Relaxed structures: AgInAu2Sn

Hydrostatic pressure was applied to AgInAu2Sn. The atoms and the lattice relaxed at each pressure.

AgInAu2Sn (P3m1), unstable to distortion according to a learned potential, relaxed in PBE (GPAW):
{"group": "P3m1", "cell": {"a": 4.616, "c": 6.12}, "sites": [["Ag", "1a", 0, 0, 0.6499], ["Au", "1a", 0, 0, 0.1863], ["Au", "1b", "1/3", "2/3", 0.8203], ["In", "1b", "1/3", "2/3", 0.3661], ["Sn", "1c", "2/3", "1/3", 0.9774]]}

AgInAu2Sn (P3m1), at 2 GPa, relaxed in PBE (GPAW):
{"group": "P3m1", "cell": {"a": 4.589, "c": 6.015}, "sites": [["Ag", "1a", 0, 0, 0.6493], ["Au", "1a", 0, 0, 0.1826], ["Au", "1b", "1/3", "2/3", 0.8243], ["In", "1b", "1/3", "2/3", 0.3666], ["Sn", "1c", "2/3", "1/3", 0.9773]]}

AgInAu2Sn (P3m1), at 4 GPa, relaxed in PBE (GPAW):
{"group": "P3m1", "cell": {"a": 4.564, "c": 5.938}, "sites": [["Ag", "1a", 0, 0, 0.6487], ["Au", "1a", 0, 0, 0.1799], ["Au", "1b", "1/3", "2/3", 0.8273], ["In", "1b", "1/3", "2/3", 0.3671], ["Sn", "1c", "2/3", "1/3", 0.977]]}

AgInAu2Sn (P3m1), at 6 GPa, relaxed in PBE (GPAW):
{"group": "P3m1", "cell": {"a": 4.544, "c": 5.863}, "sites": [["Ag", "1a", 0, 0, 0.6484], ["Au", "1a", 0, 0, 0.1774], ["Au", "1b", "1/3", "2/3", 0.8303], ["In", "1b", "1/3", "2/3", 0.3674], ["Sn", "1c", "2/3", "1/3", 0.9764]]}
